Crystal record: ZrTi3VN5 (I4mm)

The starting structure is that of TiN (Fm-3m), with 1/5 of the Ti replaced by Zr and 1/5 of the Ti replaced by V in one ordered arrangement.

How was it computed?
Structure relaxed by PBE in a DFT program. Also run on that structure: the hybrid HSE03 and r2SCAN. Relaxed separately: the machine-learned potential MACE-MPA-0.

Computing times, on virtual CPUs of a shared Intel Xeon (Granite Rapids) server
Method | k-points | One run
PBE | 9×9×9 | 45 s on 8 CPUs
r2SCAN | 9×9×9 | 3.6 min on 2 CPUs
HSE03 | 5×5×5 | 3.3 min on 4 CPUs
MACE-MPA-0 | n/a | under 1 s on 1 CPU
One run is the wall time to compute the 10-atom cell from scratch, at fixed geometry with those k-points, plus any analysis of its bands, orbitals and charges, which differs between methods.

The density of states is a broadened average over interpolated bands, and can be 20% or more from the value at the Fermi level itself. The spins were started parallel, and another order may lie lower.

Where are the atoms?
data_ZrTi3VN5
_symmetry_space_group_name_H-M 'I4mm'
_symmetry_Int_Tables_number 107
_cell_length_a 3.053
_cell_length_b 3.053
_cell_length_c 21.568
_cell_angle_alpha 90
_cell_angle_beta 90
_cell_angle_gamma 90
loop_
_atom_site_label
_atom_site_fract_x
_atom_site_fract_y
_atom_site_fract_z
N1 0 0 0.8957
N2 0 0 0.2993
N3 0 0 0.702
N4 0 0 0.1036
N5 0 0 0.4999
Ti1 0 0 0.8008
Ti2 0 0 0.201
Ti3 0 0 0.6059
V1 0 0 0.3942
Zr1 0 0 0.9977

What does the calculation predict?
Property | Method and value
Formation energy (eV/atom) | PBE gives −1.513, MACE-MPA-0 gives −1.577
Spin moment per atom (μB) | PBE gives 0.07, HSE03 gives 0.15, r2SCAN gives 0.17
Volume per atom (Å³) | PBE gives 10.05, MACE-MPA-0 gives 10.11
Bulk modulus (GPa) | MACE-MPA-0 gives 248
Density of states at E_F (states/eV per atom) | PBE gives 0.52, r2SCAN gives 0.43

It has no band gap in PBE, and the states at the Fermi level are mainly Ti d and V d.

What is known of its stability?
At 0 K, MACE-MPA-0 finds it unstable, with imaginary vibration in a supercell of 40 atoms (down to 34i cm⁻¹).